Computed properties of PdAuCu2Sn4 (Pmm2)

PdAuCu2Sn4 was built from AuCuSn2 (Pmma; itself made from AuSn by substitution) by making a 2 + 2 superlattice of Au and Pd (100) planes ({0001} on the underlying hexagonal axes).

Method
GPAW relaxed the cell in PBE, with GPAW's PBE PAW data sets, plane waves to 550 eV, Gaussian smearing of 0.1 eV. A copy was also relaxed with the machine-learned potential PET-MAD-S 1.6 and PBEsol (VASP).

Computing times, on virtual CPUs of a shared server
Method | k-points | One run
PBE (GPAW) | 8×5×3 | 3.2 min on 8 CPUs
PBEsol (VASP) | 8×5×3 | not given
PET-MAD-S 1.6 | n/a | under 1 s on 1 CPU
One run is the wall time to compute the 16-atom cell from scratch, at fixed geometry with those k-points, plus any analysis of its bands, orbitals and charges, which differs between methods.

The density of states is a broadened average over interpolated bands, and can be 20% or more from the value at the Fermi level itself.

Structure
The crystal is orthorhombic (Pmm2). Its primitive cell in POSCAR format:
PdAuCu2Sn4
1.0
4.18 0 0
0 7.2999 0
0 0 10.9412
Cu Sn Pd Au
4 8 2 2
Direct
0 0.9971 0.2555
0 0.0033 0.7426
0 0.0033 0.0074
0 0.9971 0.4945
0 0.6671 0.375
0 0.6921 0.875
0.5 0.8434 0.1312
0.5 0.8434 0.6188
0.5 0.1682 0.375
0.5 0.1433 0.875
0 0.3213 0.1347
0 0.3213 0.6153
0.5 0.5027 0.2501
0.5 0.5027 0.4999
0.5 0.4968 0.7493
0.5 0.4968 0.0007

Properties
Property | PBE | PET-MAD-S 1.6 | PBEsol
Formation energy (eV/atom) | −0.171 | −0.120 | −0.218
Volume per atom (Å³) | 20.87 | 20.19 | 19.77
Bulk modulus (GPa) | n/a | 85 | n/a
Density of states within 0.4 eV of E_F (states/eV per atom) | 0.38 | n/a | 0.36

It has no band gap in PBE.

Stability
At 0 K, PET-MAD-S 1.6 finds no imaginary vibration in a supercell of 32 atoms.